Computed properties of VPtSSe3 (Pm)

The starting structure is that of PtSe2 (P-3m1), with 1/4 of the Se replaced by S and 1/2 of the Pt replaced by V in one ordered arrangement.

PBE+D3(BJ): plane-wave DFT (VASP), gave the structure
LDA: plane-wave DFT (GPAW), at the PBE+D3(BJ) geometry

Computing times, on virtual CPUs of a shared server
Method | k-points | One run
PBE+D3(BJ) (VASP) | 7×11×7 | 2.7 min on 6 CPUs
One run is the wall time to compute the 6-atom cell from scratch, at fixed geometry with those k-points, plus any analysis of its bands, orbitals and charges, which differs between methods.

The density of states is a broadened average over interpolated bands, and can be 20% or more from the value at the Fermi level itself. The orbitals' densities at the program's own Fermi level add up to more than the PBE+D3(BJ) density of states. Two such values in three are over 10% too low, and some by half. The formation energy's elemental references include the S8 molecule. Bulk VPtSSe3 was computed with parallel spins. At its relaxed geometry under PBE+D3(BJ), one antiparallel start ends about 45 meV per magnetic atom higher, and no other order was tried.

The crystal is monoclinic (Pm). Its primitive cell in extended XYZ format, in Å:
6
Lattice="5.5037 0 -0.0782 0 3.5527 0 -0.0855 0 5.8681" pbc="T T T"
S 3.909 1.776 4.958
V 5.36 0 5.46
Se 4.159 0 1.837
Se 1.268 1.776 0.975
Se 1.581 0 3.944
Pt 5.439 1.776 3.052

Property | PBE+D3(BJ) | LDA
Formation energy (eV/atom) | −0.518 | n/a
Spin moment per atom (μB) | 0.16 | 0.15
Volume per atom (Å³) | 19.12 | n/a
Density of states at E_F (states/eV per atom) | 0.31 | 0.47

It has no band gap in PBE+D3(BJ).